Computed properties of Ti5Pd6Al (Immm)

Ti5Pd6Al was built from Ti5Ni6Al (Immm) by replacing Ni by Pd.

The geometry is from r2SCAN (VASP, 450 eV cutoff) under symmetry constraints. Values from PBEsol (VASP) and the machine-learned potential PET-OMat-S follow a separate relaxation.

Computing times, on virtual CPUs of a shared Intel Xeon server
Method | k-points | One run
r2SCAN (VASP) | 7×7×7 | not given
r2SCAN (GPAW) | 7×7×7 | 18 min on 8 CPUs
PBEsol (VASP) | 7×7×7 | not given
PET-OMat-S | n/a | under 1 s on 1 CPU
One run is the wall time to compute the 12-atom cell from scratch, at fixed geometry with those k-points, plus any analysis of its bands, orbitals and charges, which differs between methods.

The density of states is a broadened average over interpolated bands, and can be 20% or more from the value at the Fermi level itself.

The crystal is orthorhombic (Immm). Its primitive cell in POSCAR format:
Ti5Pd6Al
1.0
-4.1475 0 0
0 7.2182 0
2.0738 -3.6091 -6.1046
Al Ti Pd
1 5 6
Direct
0 0.5 0
0 0 0
0.6839 0.6839 0.3677
0.3161 0.3161 0.6323
0.3544 0.8544 0.7087
0.6456 0.1456 0.2913
0.5 0.7136 0
0.5 0.2864 0
0.8326 0.1007 0.6653
0.1674 0.8993 0.3347
0.8326 0.5646 0.6653
0.1674 0.4354 0.3347

Method | Formation energy (eV/atom) | Volume per atom (Å³) | Bulk modulus (GPa) | Density of states within 0.4 eV of E_F (states/eV per atom)
r2SCAN | −0.607 | 15.23 | n/a | 1.04
PBEsol | −0.621 | 14.81 | n/a | 1.03
PET-OMat-S | −0.602 | 15.47 | 145 | n/a

It has no band gap in r2SCAN, and the states at the Fermi level are mainly Ti d and Pd d.

At 0 K, PET-OMat-S finds no imaginary vibration in a supercell of 24 atoms.